Relaxed structures: LaO2

In LaO2, every La atom was replaced by Sc or Lu. Each began in the structure of LaO2, and the atoms and the lattice relaxed within its symmetry.

LaO2 (P-1), relaxed in HSE06:
{"group": "P-1", "cell": {"a": 3.935, "b": 6.051, "c": 6.986, "alpha": 66.38, "beta": 74.95, "gamma": 88.75}, "sites": [["La", "1a", 0, 0, 0], ["La", "2i", 0.3562, 0.4162, 0.2996], ["O", "2i", 0.1078, 0.9666, 0.5635], ["O", "2i", 0.16, 0.3848, 0.6804], ["O", "2i", 0.4923, 0.2296, 0.0449]]}

ScO2 (P-1), relaxed in HSE06:
{"group": "P-1", "cell": {"a": 3.446, "b": 5.325, "c": 6.006, "alpha": 111.08, "beta": 103.61, "gamma": 91.92}, "sites": [["O", "2i", 0.1057, 0.937, 0.4227], ["O", "2i", 0.1672, 0.3713, 0.3182], ["O", "2i", 0.4897, 0.7712, 0.0559], ["Sc", "1a", 0, 0, 0], ["Sc", "2i", 0.3363, 0.4392, 0.7096]]}

LuO2 (P-1), held on the lattice of LaO2, relaxed in r2SCAN:
{"group": "P-1", "cell": {"a": 3.949, "b": 6.023, "c": 6.982, "alpha": 65.98, "beta": 75.0, "gamma": 87.78}, "sites": [["Lu", "1a", 0, 0, 0], ["Lu", "2i", 0.3658, 0.4498, 0.2702], ["O", "2i", 0.109, 0.0491, 0.5342], ["O", "2i", 0.1587, 0.3941, 0.7042], ["O", "2i", 0.4803, 0.7676, 0.9481]]}

LuO2 (P-1), held on the lattice of LaO2, relaxed in PBEsol:
{"group": "P-1", "cell": {"a": 3.912, "b": 5.971, "c": 6.92, "alpha": 65.95, "beta": 74.99, "gamma": 87.78}, "sites": [["Lu", "1a", 0, 0, 0], ["Lu", "2i", 0.3658, 0.4489, 0.2724], ["O", "2i", 0.1117, 0.0479, 0.5347], ["O", "2i", 0.1589, 0.3931, 0.7009], ["O", "2i", 0.4834, 0.7682, 0.9481]]}

LuO2 (P-1), held on the lattice of LaO2, relaxed in HSE06:
{"group": "P-1", "cell": {"a": 3.935, "b": 6.051, "c": 6.986, "alpha": 66.39, "beta": 74.96, "gamma": 88.76}, "sites": [["Lu", "1a", 0, 0, 0], ["Lu", "2i", 0.3633, 0.4529, 0.2687], ["O", "2i", 0.1083, 0.0497, 0.5322], ["O", "2i", 0.1579, 0.3934, 0.7048], ["O", "2i", 0.4874, 0.7687, 0.9487]]}
